Relaxed structures: TlLiIBr

In TlLiIBr, a fraction x of the Tl atoms was replaced by K. Every composition used one cell of 12 atoms with 3 of these sites, and the atoms and the lattice relaxed.

TlLiIBr (R3m), relaxed in PBEsol:
{"group": "R3m", "cell": {"a": 4.252, "c": 22.753}, "sites": [["Br", "3a", 0, 0, 0.2677], ["I", "3a", 0, 0, 0.7359], ["Li", "3a", 0, 0, 0.9925], ["Tl", "3a", 0, 0, 0.504]]}

KLiIBr (Cm), relaxed in PBEsol:
{"group": "Cm", "cell": {"a": 7.517, "b": 4.339, "c": 7.815, "beta": 108.7}, "sites": [["Br", "2a", 0.2631, 0, 0.789], ["I", "2a", 0.2343, 0.5, 0.203], ["K", "2a", 0.0064, 0.5, 0.519], ["Li", "2a", 0.4963, 0.5, 0.989]]}
